Monoclinic WZrSi2O8 from first principles

This crystal was modelled from SnGeSi2O8 (Pm; itself made from GeO2 by substitution) by replacing Sn by W, then replacing Ge by Zr.

Method
VASP relaxed the cell in PBE, with PBE PAW potentials (O, Si, Zr_sv, W_sv), a 520 eV cutoff, Gaussian smearing of 0.1 eV. A copy was also relaxed with the machine-learned potential CHGNet 0.3.0.

Computing times, on virtual CPUs of a shared server
Method | k-points | Work | Runs | Total CPU time
r2SCAN (VASP) | 8×12×4 | 5 cells of 12 atoms, fixed geometry | 16 | 1.8 h
This crystal was computed as one of a series. A total includes any relaxation, mostly from another method's geometry, and further runs for band edges, spin states, other properties or references, whose cells and meshes can differ.

The density of states is a broadened average over interpolated bands, and can be 20% or more from the value at the Fermi level itself.

Structure
The crystal is monoclinic, Pm (No. 6), with a = 4.592 Å, b = 2.806 Å, c = 9.365 Å, β = 90.4°. Its sites are O 1b (0.813, 1/2, 0.424), 1b (0.248, 1/2, 0.110), 1a (0.266, 0, 0.379), 1a (0.739, 0, 0.164), 1b (0.764, 1/2, 0.867), 1b (0.174, 1/2, 0.603), 1a (0.322, 0, 0.816), 1a (0.678, 0, 0.637); Si 1b (0.498, 1/2, 0.732), 1a (0.992, 0, 0.517); Zr 1a (0.005, 0, 0.981); W 1b (0.502, 1/2, 0.271).

Properties
Method | Formation energy (eV/atom) | Volume per atom (Å³) | Bulk modulus (GPa) | Density of states within 0.4 eV of E_F (states/eV per atom)
PBE | −2.466 | 10.05 | n/a | 0.23
CHGNet 0.3.0 | n/a | 10.30 | 195 | n/a

It has no band gap in PBE, and the states at the Fermi level are mainly W d and O p.

Stability
At 0 K, CHGNet 0.3.0 finds no imaginary vibration in a supercell of 48 atoms.